Relaxed structures: ScAlN2

Hydrostatic pressure was applied to ScAlN2. The atoms and the lattice relaxed at each pressure.

ScAlN2 (R-3m), relaxed in r2SCAN (VASP):
{"group": "R-3m", "cell": {"a": 3.04, "c": 14.77}, "sites": [["Al", "3b", 0, 0, 0.5], ["N", "6c", 0, 0, 0.243], ["Sc", "3a", 0, 0, 0]]}

ScAlN2 (R-3m), relaxed in GAM (VASP):
{"group": "R-3m", "cell": {"a": 3.062, "c": 14.849}, "sites": [["Al", "3b", 0, 0, 0.5], ["N", "6c", 0, 0, 0.2437], ["Sc", "3a", 0, 0, 0]]}

ScAlN2 (R-3m), relaxed in PBE0 (VASP):
{"group": "R-3m", "cell": {"a": 3.033, "c": 14.724}, "sites": [["Al", "3b", 0, 0, 0.5], ["N", "6c", 0, 0, 0.2434], ["Sc", "3a", 0, 0, 0]]}

ScAlN2 (R-3m), relaxed in vdW-DF-cx (SIESTA):
{"group": "R-3m", "cell": {"a": 3.047, "c": 14.75}, "sites": [["Al", "3b", 0, 0, 0.5], ["N", "6c", 0, 0, 0.244], ["Sc", "3a", 0, 0, 0]]}

ScAlN2 (R-3m), at 2.5 GPa, relaxed in r2SCAN (VASP):
{"group": "R-3m", "cell": {"a": 3.029, "c": 14.721}, "sites": [["Al", "3b", 0, 0, 0.5], ["N", "6c", 0, 0, 0.2429], ["Sc", "3a", 0, 0, 0]]}

ScAlN2 (R-3m), at 2.5 GPa, relaxed in PBEsol (Quantum ESPRESSO):
{"group": "R-3m", "cell": {"a": 3.021, "c": 14.629}, "sites": [["Al", "3b", 0, 0, 0.5], ["N", "6c", 0, 0, 0.2437], ["Sc", "3a", 0, 0, 0]]}

ScAlN2 (R-3m), at 2.5 GPa, relaxed in GAM (VASP):
{"group": "R-3m", "cell": {"a": 3.05, "c": 14.792}, "sites": [["Al", "3b", 0, 0, 0.5], ["N", "6c", 0, 0, 0.2436], ["Sc", "3a", 0, 0, 0]]}

ScAlN2 (R-3m), at 2.5 GPa, relaxed in PBE0 (VASP):
{"group": "R-3m", "cell": {"a": 3.023, "c": 14.675}, "sites": [["Al", "3b", 0, 0, 0.5], ["N", "6c", 0, 0, 0.2433], ["Sc", "3a", 0, 0, 0]]}

ScAlN2 (R-3m), at 2.5 GPa, relaxed in vdW-DF-cx (SIESTA):
{"group": "R-3m", "cell": {"a": 3.037, "c": 14.698}, "sites": [["Al", "3b", 0, 0, 0.5], ["N", "6c", 0, 0, 0.244], ["Sc", "3a", 0, 0, 0]]}

ScAlN2 (R-3m), at 5 GPa, relaxed in r2SCAN (VASP):
{"group": "R-3m", "cell": {"a": 3.019, "c": 14.674}, "sites": [["Al", "3b", 0, 0, 0.5], ["N", "6c", 0, 0, 0.2429], ["Sc", "3a", 0, 0, 0]]}

ScAlN2 (R-3m), at 5 GPa, relaxed in PBEsol (Quantum ESPRESSO):
{"group": "R-3m", "cell": {"a": 3.011, "c": 14.58}, "sites": [["Al", "3b", 0, 0, 0.5], ["N", "6c", 0, 0, 0.2437], ["Sc", "3a", 0, 0, 0]]}

ScAlN2 (R-3m), at 5 GPa, relaxed in GAM (VASP):
{"group": "R-3m", "cell": {"a": 3.039, "c": 14.737}, "sites": [["Al", "3b", 0, 0, 0.5], ["N", "6c", 0, 0, 0.2435], ["Sc", "3a", 0, 0, 0]]}

ScAlN2 (R-3m), at 5 GPa, relaxed in PBE0 (VASP):
{"group": "R-3m", "cell": {"a": 3.013, "c": 14.628}, "sites": [["Al", "3b", 0, 0, 0.5], ["N", "6c", 0, 0, 0.2432], ["Sc", "3a", 0, 0, 0]]}

ScAlN2 (R-3m), at 5 GPa, relaxed in vdW-DF-cx (SIESTA):
{"group": "R-3m", "cell": {"a": 3.026, "c": 14.649}, "sites": [["Al", "3b", 0, 0, 0.5], ["N", "6c", 0, 0, 0.2439], ["Sc", "3a", 0, 0, 0]]}

ScAlN2 (R-3m), at 7.5 GPa, relaxed in r2SCAN (VASP):
{"group": "R-3m", "cell": {"a": 3.009, "c": 14.628}, "sites": [["Al", "3b", 0, 0, 0.5], ["N", "6c", 0, 0, 0.2428], ["Sc", "3a", 0, 0, 0]]}

ScAlN2 (R-3m), at 7.5 GPa, relaxed in PBEsol (Quantum ESPRESSO):
{"group": "R-3m", "cell": {"a": 3.001, "c": 14.532}, "sites": [["Al", "3b", 0, 0, 0.5], ["N", "6c", 0, 0, 0.2436], ["Sc", "3a", 0, 0, 0]]}

ScAlN2 (R-3m), at 7.5 GPa, relaxed in GAM (VASP):
{"group": "R-3m", "cell": {"a": 3.028, "c": 14.685}, "sites": [["Al", "3b", 0, 0, 0.5], ["N", "6c", 0, 0, 0.2434], ["Sc", "3a", 0, 0, 0]]}

ScAlN2 (R-3m), at 7.5 GPa, relaxed in PBE0 (VASP):
{"group": "R-3m", "cell": {"a": 3.004, "c": 14.583}, "sites": [["Al", "3b", 0, 0, 0.5], ["N", "6c", 0, 0, 0.2432], ["Sc", "3a", 0, 0, 0]]}

ScAlN2 (R-3m), at 7.5 GPa, relaxed in vdW-DF-cx (SIESTA):
{"group": "R-3m", "cell": {"a": 3.016, "c": 14.603}, "sites": [["Al", "3b", 0, 0, 0.5], ["N", "6c", 0, 0, 0.2439], ["Sc", "3a", 0, 0, 0]]}

ScAlN2 (R-3m), at 10 GPa, relaxed in r2SCAN (VASP):
{"group": "R-3m", "cell": {"a": 3.0, "c": 14.584}, "sites": [["Al", "3b", 0, 0, 0.5], ["N", "6c", 0, 0, 0.2428], ["Sc", "3a", 0, 0, 0]]}

ScAlN2 (R-3m), at 10 GPa, relaxed in PBEsol (Quantum ESPRESSO):
{"group": "R-3m", "cell": {"a": 2.992, "c": 14.487}, "sites": [["Al", "3b", 0, 0, 0.5], ["N", "6c", 0, 0, 0.2436], ["Sc", "3a", 0, 0, 0]]}

ScAlN2 (R-3m), at 10 GPa, relaxed in GAM (VASP):
{"group": "R-3m", "cell": {"a": 3.018, "c": 14.636}, "sites": [["Al", "3b", 0, 0, 0.5], ["N", "6c", 0, 0, 0.2433], ["Sc", "3a", 0, 0, 0]]}

ScAlN2 (R-3m), at 10 GPa, relaxed in PBE0 (VASP):
{"group": "R-3m", "cell": {"a": 2.995, "c": 14.54}, "sites": [["Al", "3b", 0, 0, 0.5], ["N", "6c", 0, 0, 0.2431], ["Sc", "3a", 0, 0, 0]]}

ScAlN2 (R-3m), at 10 GPa, relaxed in vdW-DF-cx (SIESTA):
{"group": "R-3m", "cell": {"a": 3.007, "c": 14.556}, "sites": [["Al", "3b", 0, 0, 0.5], ["N", "6c", 0, 0, 0.2438], ["Sc", "3a", 0, 0, 0]]}
